Crystal record: Na2Ni2O3 (P21/c)

The starting structure is Materials Project mp-754438.

Method
VASP relaxed the atoms and the lattice in PBE+U, with PBE PAW potentials (O, Na_pv, Ni_pv), a 520 eV cutoff, Gaussian smearing of 0.05 eV, U = 6.2 eV on Ni d and 4×4×2 k-points along the computed cell's own vectors. r2SCAN was run once at that geometry, with no U, from the same starting spins. The spins are collinear and spin–orbit coupling is left out, so no moment has an orbital part. An atom's moment is the part within a sphere round it, so the atoms' moments needn't add up to the cell's. In a test, such moments on V to Ni lay typically 0.2 to 0.4 μB from measured ordered moments. In a test, a search of spin orders like the one below ended with antiparallel spins for three in four known antiferromagnets, and with parallel ones for seven in eight ferromagnets.

Computing times, on virtual CPUs of a shared server
Method | k-points | Work | Runs | Total CPU time
PBE+U (VASP) | 4×4×2 | 1 cell of 28 atoms, relaxed | 12 | 42 h
r2SCAN (VASP) | 4×4×2 | 1 cell of 28 atoms, fixed geometry | 1 | 2.2 h
A total includes any relaxation, mostly from another method's geometry, and further runs for band edges, spin states, other properties or references, whose cells and meshes can differ.

The PBE+U formation energy is against the pure elements, each relaxed by the same method but with no U on Ni. It includes the fitted corrections of Wang et al. (2021) that the Materials Project uses: −0.687 eV for each O and −2.541 eV for each Ni. In a test on known compounds, such values lay typically 0.05 eV per atom from measured enthalpies, and over 0.18 in one case of ten. It doesn't show whether the crystal is stable against other compounds.

Results
Property | Method and value
Net spin moment of the 28-atom cell | PBE+U gives 0.00 μB, r2SCAN gives 0.00 μB
Formation energy | PBE+U gives −1.280 eV/atom
Volume | PBE+U gives 12.91 Å³ per atom

In PBE+U the state given has antiparallel spins that cancel, and a gap at the computed k-points. Its spins started with sizes of 3 μB on Ni. The cell was doubled to hold this order. The crystal was first relaxed from a start with parallel spins, and two other patterns of signs were then tried at that geometry. The lower lay 153 meV per atom of Ni below the first state, so it was relaxed in its turn and is the one given. The first had parallel spins, with a net moment of 16.00 μB for this cell. An order that wasn't tried may lie lower. The relaxation kept the symmetry of the atoms and their starting spins. Any distortions of under 0.02 Å were then averaged out.

Structure
The crystal is monoclinic (P21/c). Its 28-atom cell in POSCAR format:
Na2Ni2O3
1.0
0 5.7935 0
-3.0265 0 5.3445
8.6474 0 5.3386
O Na Ni
12 8 8
Direct
0 0.5 0
0.5 0 0
0.5819 0.5817 0.1748
0.9181 0.0817 0.1748
0.0819 0.4183 0.3252
0.4181 0.9183 0.3252
0 0 0.5
0.5 0.5 0.5
0.5819 0.0817 0.6748
0.9181 0.5817 0.6748
0.0819 0.9183 0.8252
0.4181 0.4183 0.8252
0.1572 0.8317 0.0666
0.3428 0.3317 0.0666
0.6572 0.1683 0.4334
0.8428 0.6683 0.4334
0.1572 0.3317 0.5666
0.3428 0.8317 0.5666
0.6572 0.6683 0.9334
0.8428 0.1683 0.9334
0.3682 0.5901 0.3278
0.1318 0.0901 0.3278
0.8682 0.4099 0.1722
0.6318 0.9099 0.1722
0.3682 0.0901 0.8278
0.1318 0.5901 0.8278
0.8682 0.9099 0.6722
0.6318 0.4099 0.6722

Spin moments in μB, in the same order of atoms:
PBE+U: 0.00 0.00 0.03 −0.03 −0.03 0.03 0.00 0.00 −0.03 0.03 0.03 −0.03 0.00 0.00 0.00 0.00 0.00 0.00 0.00 0.00 1.74 −1.74 −1.74 1.74 −1.74 1.74 1.74 −1.74
r2SCAN: 0.00 0.00 0.06 −0.06 −0.06 0.06 0.00 0.00 −0.06 0.06 0.06 −0.06 0.00 0.00 0.00 0.00 0.00 0.00 0.00 0.00 1.55 −1.55 −1.55 1.55 −1.55 1.55 1.55 −1.55